Relaxed structures: C10H8

In C10H8, every H atom was replaced by F, Cl or Br. Each began in the structure of C10H8, and the atoms and the lattice relaxed within its symmetry.

C10H8 (P21/c), relaxed in vdW-DF3-opt2 (Quantum ESPRESSO):
{"group": "P2_1/c", "cell": {"a": 7.696, "b": 5.853, "c": 7.92, "beta": 113.78}, "sites": [["C", "4e", 0.0375, 0.6085, 0.4892], ["C", "4e", 0.0777, 0.2427, 0.6535], ["C", "4e", 0.225, 0.6678, 0.6113], ["C", "4e", 0.2592, 0.1941, 0.2712], ["C", "4e", 0.3333, 0.5203, 0.7497], ["H", "4e", 0.0196, 0.0765, 0.669], ["H", "4e", 0.2813, 0.6656, 0.0942], ["H", "4e", 0.346, 0.1893, 0.8821], ["H", "4e", 0.4776, 0.5705, 0.8435]]}

C10H8 (P21/c), relaxed in r2SCAN+D3(BJ)-ATM (our DFT code):
{"group": "P2_1/c", "cell": {"a": 7.747, "b": 5.902, "c": 8.033, "beta": 114.2}, "sites": [["C", "4e", 0.0372, 0.6072, 0.4898], ["C", "4e", 0.0769, 0.2461, 0.6515], ["C", "4e", 0.2231, 0.6661, 0.6119], ["C", "4e", 0.2566, 0.1914, 0.2688], ["C", "4e", 0.3302, 0.5206, 0.7486], ["H", "4e", 0.0196, 0.0836, 0.6663], ["H", "4e", 0.2785, 0.6708, 0.0961], ["H", "4e", 0.3417, 0.1947, 0.8773], ["H", "4e", 0.4718, 0.5696, 0.8416]]}

C10H8 (P21/c), relaxed in LDA (CP2K):
{"group": "P2_1/c", "cell": {"a": 7.425, "b": 5.767, "c": 7.786, "beta": 112.94}, "sites": [["C", "4e", 0.0388, 0.6093, 0.4895], ["C", "4e", 0.076, 0.2415, 0.6547], ["C", "4e", 0.2286, 0.6696, 0.6137], ["C", "4e", 0.26, 0.1942, 0.2746], ["C", "4e", 0.3368, 0.5217, 0.7537], ["H", "4e", 0.0153, 0.0738, 0.6701], ["H", "4e", 0.2869, 0.6618, 0.0969], ["H", "4e", 0.346, 0.1888, 0.8873], ["H", "4e", 0.4833, 0.5735, 0.8492]]}

C10F8 (P21/c), relaxed in r2SCAN+D3(BJ) (our DFT code):
{"group": "P2_1/c", "cell": {"a": 8.925, "b": 6.121, "c": 8.738, "beta": 115.11}, "sites": [["C", "4e", 0.0288, 0.605, 0.4875], ["C", "4e", 0.082, 0.2405, 0.1409], ["C", "4e", 0.1938, 0.6642, 0.591], ["C", "4e", 0.2404, 0.1758, 0.2418], ["C", "4e", 0.2969, 0.529, 0.7166], ["F", "4e", 0.0332, 0.064, 0.6704], ["F", "4e", 0.2549, 0.6457, 0.0686], ["F", "4e", 0.3408, 0.1956, 0.8649], ["F", "4e", 0.4504, 0.5898, 0.8151]]}

C10F8 (P21/c), relaxed in vdW-DF3-opt2 (Quantum ESPRESSO):
{"group": "P2_1/c", "cell": {"a": 9.106, "b": 6.052, "c": 8.619, "beta": 116.2}, "sites": [["C", "4e", 0.0277, 0.6062, 0.4857], ["C", "4e", 0.0861, 0.2435, 0.1445], ["C", "4e", 0.1934, 0.6647, 0.5871], ["C", "4e", 0.2453, 0.179, 0.2443], ["C", "4e", 0.2997, 0.5279, 0.7152], ["F", "4e", 0.0394, 0.0565, 0.6776], ["F", "4e", 0.253, 0.642, 0.0597], ["F", "4e", 0.349, 0.1885, 0.8705], ["F", "4e", 0.4553, 0.5896, 0.8126]]}

C10F8 (P21/c), relaxed in r2SCAN+D3(BJ)-ATM (our DFT code):
{"group": "P2_1/c", "cell": {"a": 8.944, "b": 6.139, "c": 8.778, "beta": 115.19}, "sites": [["C", "4e", 0.0287, 0.6047, 0.4874], ["C", "4e", 0.082, 0.2394, 0.1408], ["C", "4e", 0.1934, 0.6641, 0.5907], ["C", "4e", 0.2401, 0.1745, 0.2414], ["C", "4e", 0.2964, 0.5296, 0.7161], ["F", "4e", 0.0335, 0.0656, 0.6705], ["F", "4e", 0.2542, 0.6463, 0.0683], ["F", "4e", 0.3405, 0.1977, 0.8643], ["F", "4e", 0.4497, 0.5904, 0.8143]]}

C10F8 (P21/c), relaxed in LDA (CP2K):
{"group": "P2_1/c", "cell": {"a": 8.514, "b": 6.093, "c": 8.363, "beta": 112.91}, "sites": [["C", "4e", 0.0295, 0.6061, 0.488], ["C", "4e", 0.0821, 0.2424, 0.1414], ["C", "4e", 0.197, 0.6667, 0.5933], ["C", "4e", 0.243, 0.1761, 0.2454], ["C", "4e", 0.301, 0.5309, 0.721], ["F", "4e", 0.031, 0.0596, 0.6702], ["F", "4e", 0.2605, 0.6408, 0.071], ["F", "4e", 0.3438, 0.1948, 0.8714], ["F", "4e", 0.4568, 0.5947, 0.8226]]}

C10Cl8 (P21/c), relaxed in r2SCAN+D3(BJ) (our DFT code):
{"group": "P2_1/c", "cell": {"a": 10.941, "b": 6.22, "c": 10.794, "beta": 117.69}, "sites": [["C", "4e", 0.0246, 0.0941, 0.0449], ["C", "4e", 0.075, 0.7224, 0.438], ["C", "4e", 0.1692, 0.14, 0.1105], ["C", "4e", 0.2107, 0.6567, 0.49], ["C", "4e", 0.2579, 0.0264, 0.0759], ["Cl", "4e", 0.0391, 0.5293, 0.8593], ["Cl", "4e", 0.2478, 0.1749, 0.7425], ["Cl", "4e", 0.3257, 0.6967, 0.9582], ["Cl", "4e", 0.4276, 0.0972, 0.1431]]}

C10Cl8 (P21/c), relaxed in rVV10 (our DFT code):
{"group": "P2_1/c", "cell": {"a": 10.882, "b": 6.126, "c": 10.822, "beta": 117.65}, "sites": [["C", "4e", 0.0244, 0.0957, 0.0455], ["C", "4e", 0.0773, 0.7255, 0.4384], ["C", "4e", 0.1705, 0.1431, 0.1124], ["C", "4e", 0.2147, 0.6587, 0.4925], ["C", "4e", 0.2613, 0.0281, 0.0787], ["Cl", "4e", 0.0417, 0.5208, 0.8579], ["Cl", "4e", 0.2491, 0.1661, 0.7451], ["Cl", "4e", 0.3328, 0.6915, 0.9618], ["Cl", "4e", 0.4331, 0.1033, 0.1466]]}

C10Cl8 (P21/c), relaxed in vdW-DF3-opt2 (Quantum ESPRESSO):
{"group": "P2_1/c", "cell": {"a": 10.869, "b": 6.134, "c": 10.609, "beta": 117.19}, "sites": [["C", "4e", 0.0243, 0.0965, 0.0449], ["C", "4e", 0.0766, 0.7276, 0.4383], ["C", "4e", 0.1696, 0.1441, 0.1108], ["C", "4e", 0.2135, 0.6616, 0.4916], ["C", "4e", 0.2601, 0.0262, 0.0774], ["Cl", "4e", 0.0409, 0.52, 0.8572], ["Cl", "4e", 0.2478, 0.1616, 0.7419], ["Cl", "4e", 0.3303, 0.6872, 0.9599], ["Cl", "4e", 0.431, 0.0992, 0.145]]}

C10Cl8 (P21/c), relaxed in r2SCAN+D3(BJ)-ATM (our DFT code):
{"group": "P2_1/c", "cell": {"a": 10.973, "b": 6.234, "c": 10.854, "beta": 117.72}, "sites": [["C", "4e", 0.0246, 0.0937, 0.0449], ["C", "4e", 0.0746, 0.7214, 0.4378], ["C", "4e", 0.1688, 0.1394, 0.1102], ["C", "4e", 0.21, 0.6557, 0.4895], ["C", "4e", 0.2572, 0.0266, 0.0754], ["Cl", "4e", 0.0388, 0.5308, 0.8596], ["Cl", "4e", 0.2474, 0.1768, 0.7421], ["Cl", "4e", 0.3246, 0.6985, 0.9576], ["Cl", "4e", 0.4265, 0.0969, 0.1425]]}

C10Cl8 (P21/c), relaxed in LDA (CP2K):
{"group": "P2_1/c", "cell": {"a": 10.705, "b": 6.112, "c": 10.334, "beta": 117.7}, "sites": [["C", "4e", 0.0245, 0.0971, 0.045], ["C", "4e", 0.0769, 0.728, 0.4385], ["C", "4e", 0.1712, 0.1461, 0.1119], ["C", "4e", 0.2151, 0.6604, 0.4916], ["C", "4e", 0.2624, 0.0281, 0.0781], ["Cl", "4e", 0.0412, 0.5197, 0.8588], ["Cl", "4e", 0.2502, 0.1599, 0.7445], ["Cl", "4e", 0.332, 0.6896, 0.9597], ["Cl", "4e", 0.4346, 0.1006, 0.1474]]}

C10Br8 (P21/c), relaxed in rVV10 (our DFT code):
{"group": "P2_1/c", "cell": {"a": 9.797, "b": 9.529, "c": 8.387, "beta": 105.57}, "sites": [["Br", "4e", 0.0115, 0.1413, 0.6185], ["Br", "4e", 0.2885, 0.698, 0.433], ["Br", "4e", 0.3056, 0.2475, 0.3802], ["Br", "4e", 0.4543, 0.532, 0.7703], ["C", "4e", 0.0323, 0.5635, 0.4779], ["C", "4e", 0.0584, 0.1628, 0.1274], ["C", "4e", 0.1824, 0.58, 0.5409], ["C", "4e", 0.1951, 0.1258, 0.2152], ["C", "4e", 0.2586, 0.0041, 0.1696]]}

C10Br8 (P21/c), relaxed in vdW-DF3-opt2 (Quantum ESPRESSO):
{"group": "P2_1/c", "cell": {"a": 9.91, "b": 9.571, "c": 8.193, "beta": 105.51}, "sites": [["Br", "4e", 0.013, 0.1436, 0.6188], ["Br", "4e", 0.2811, 0.6977, 0.4257], ["Br", "4e", 0.3072, 0.2489, 0.377], ["Br", "4e", 0.4501, 0.5295, 0.7632], ["C", "4e", 0.0313, 0.5633, 0.477], ["C", "4e", 0.0595, 0.1627, 0.1276], ["C", "4e", 0.1795, 0.5796, 0.5377], ["C", "4e", 0.1954, 0.1266, 0.2143], ["C", "4e", 0.2568, 0.0049, 0.1668]]}

C10Br8 (P21/c), relaxed in r2SCAN+D3(BJ)-ATM (our DFT code):
{"group": "P2_1/c", "cell": {"a": 10.069, "b": 9.664, "c": 8.311, "beta": 106.4}, "sites": [["Br", "4e", 0.0132, 0.1487, 0.6159], ["Br", "4e", 0.2749, 0.6931, 0.4264], ["Br", "4e", 0.3058, 0.2474, 0.3688], ["Br", "4e", 0.4437, 0.5293, 0.7613], ["C", "4e", 0.0305, 0.5625, 0.4775], ["C", "4e", 0.06, 0.1615, 0.1244], ["C", "4e", 0.1769, 0.5781, 0.5371], ["C", "4e", 0.1946, 0.1263, 0.2099], ["C", "4e", 0.2542, 0.0056, 0.1644]]}

C10Br8 (P21/c), relaxed in LDA (CP2K):
{"group": "P2_1/c", "cell": {"a": 9.536, "b": 9.356, "c": 8.316, "beta": 104.05}, "sites": [["Br", "4e", 0.0071, 0.139, 0.6219], ["Br", "4e", 0.2967, 0.7061, 0.4484], ["Br", "4e", 0.2989, 0.2483, 0.8775], ["Br", "4e", 0.4531, 0.5317, 0.7761], ["C", "4e", 0.0337, 0.5644, 0.4793], ["C", "4e", 0.0548, 0.1645, 0.1265], ["C", "4e", 0.1842, 0.5821, 0.5458], ["C", "4e", 0.1915, 0.1275, 0.2158], ["C", "4e", 0.2576, 0.0039, 0.1732]]}
